Relaxed structures: Pb2ZrTiO6

In Pb2ZrTiO6, every Pb atom was replaced by Sr or Ba. Each began in the structure of Pb2ZrTiO6, and the atoms and the lattice relaxed within its symmetry.

Ba2ZrTiO6 (Imm2), held on the lattice of Pb2ZrTiO6, relaxed in PBE (Quantum ESPRESSO):
{"group": "Imm2", "cell": {"a": 5.806, "b": 8.098, "c": 5.917}, "sites": [["Ba", "4d", 0, 0.2493, 0.0171], ["O", "4c", 0.2426, 0.5, 0.2818], ["O", "4c", 0.2449, 0.5, 0.768], ["O", "4d", 0, 0.2578, 0.5261], ["Ti", "2b", 0, 0.5, 0.5133], ["Zr", "2a", 0, 0, 0.5147]]}
